Relaxed structures: HfTe2

Biaxial strain was applied to HfTe2 in the (0001) plane. Positive strain is tensile. The atoms and the rest of the lattice relaxed, so that the only stress is the imposed one.

HfTe2 (P63mc), relaxed in r2SCAN+D3(BJ) (VASP):
{"group": "P6_3mc", "cell": {"a": 3.97, "c": 13.732}, "sites": [["Hf", "2b", "1/3", "2/3", 0.4999], ["Te", "2a", 0, 0, 0.127], ["Te", "2b", "1/3", "2/3", 0.8733]]}

HfTe2 (P63mc), relaxed in rev-vdW-DF2 (VASP):
{"group": "P6_3mc", "cell": {"a": 3.927, "c": 13.669}, "sites": [["Hf", "2b", "1/3", "2/3", 0.4998], ["Te", "2a", 0, 0, 0.1307], ["Te", "2b", "1/3", "2/3", 0.8697]]}

HfTe2 (P63mc), -1.6% biaxial strain in the (0001) plane, relaxed in r2SCAN+D3(BJ) (VASP):
{"group": "P6_3mc", "cell": {"a": 3.906, "c": 13.837}, "sites": [["Hf", "2b", "1/3", "2/3", 0.4999], ["Te", "2a", 0, 0, 0.1281], ["Te", "2b", "1/3", "2/3", 0.8723]]}

HfTe2 (P63mc), -1.6% biaxial strain in the (0001) plane, relaxed in rev-vdW-DF2 (VASP):
{"group": "P6_3mc", "cell": {"a": 3.864, "c": 13.824}, "sites": [["Hf", "2b", "1/3", "2/3", 0.4998], ["Te", "2a", 0, 0, 0.1314], ["Te", "2b", "1/3", "2/3", 0.8691]]}

HfTe2 (P63mc), -0.8% biaxial strain in the (0001) plane, relaxed in r2SCAN+D3(BJ) (VASP):
{"group": "P6_3mc", "cell": {"a": 3.938, "c": 13.791}, "sites": [["Hf", "2b", "1/3", "2/3", 0.4999], ["Te", "2a", 0, 0, 0.1275], ["Te", "2b", "1/3", "2/3", 0.8729]]}

HfTe2 (P63mc), -0.8% biaxial strain in the (0001) plane, relaxed in rev-vdW-DF2 (VASP):
{"group": "P6_3mc", "cell": {"a": 3.895, "c": 13.749}, "sites": [["Hf", "2b", "1/3", "2/3", 0.4998], ["Te", "2a", 0, 0, 0.131], ["Te", "2b", "1/3", "2/3", 0.8694]]}

HfTe2 (P63mc), +0.8% biaxial strain in the (0001) plane, relaxed in r2SCAN+D3(BJ) (VASP):
{"group": "P6_3mc", "cell": {"a": 4.001, "c": 13.673}, "sites": [["Hf", "2b", "1/3", "2/3", 0.4998], ["Te", "2a", 0, 0, 0.1265], ["Te", "2b", "1/3", "2/3", 0.8738]]}

HfTe2 (P63mc), +0.8% biaxial strain in the (0001) plane, relaxed in rev-vdW-DF2 (VASP):
{"group": "P6_3mc", "cell": {"a": 3.958, "c": 13.595}, "sites": [["Hf", "2b", "1/3", "2/3", 0.4998], ["Te", "2a", 0, 0, 0.1303], ["Te", "2b", "1/3", "2/3", 0.8702]]}

HfTe2 (P63mc), +1.6% biaxial strain in the (0001) plane, relaxed in r2SCAN+D3(BJ) (VASP):
{"group": "P6_3mc", "cell": {"a": 4.033, "c": 13.616}, "sites": [["Hf", "2b", "1/3", "2/3", 0.4998], ["Te", "2a", 0, 0, 0.126], ["Te", "2b", "1/3", "2/3", 0.8743]]}

HfTe2 (P63mc), +1.6% biaxial strain in the (0001) plane, relaxed in rev-vdW-DF2 (VASP):
{"group": "P6_3mc", "cell": {"a": 3.99, "c": 13.525}, "sites": [["Hf", "2b", "1/3", "2/3", 0.4998], ["Te", "2a", 0, 0, 0.1298], ["Te", "2b", "1/3", "2/3", 0.8706]]}

HfTe2 (P63mc), +1.6% biaxial strain in the (0001) plane, other dimensions held, relaxed in r2SCAN+D3(BJ) (VASP):
{"group": "P6_3mc", "cell": {"a": 4.033, "c": 13.731}, "sites": [["Hf", "2b", "1/3", "2/3", 0.4999], ["Te", "2a", 0, 0, 0.1251], ["Te", "2b", "1/3", "2/3", 0.8752]]}

HfTe2 (P63mc), +1.6% biaxial strain in the (0001) plane, other dimensions held, relaxed in rev-vdW-DF2 (VASP):
{"group": "P6_3mc", "cell": {"a": 3.99, "c": 13.668}, "sites": [["Hf", "2b", "1/3", "2/3", 0.4998], ["Te", "2a", 0, 0, 0.1287], ["Te", "2b", "1/3", "2/3", 0.8717]]}
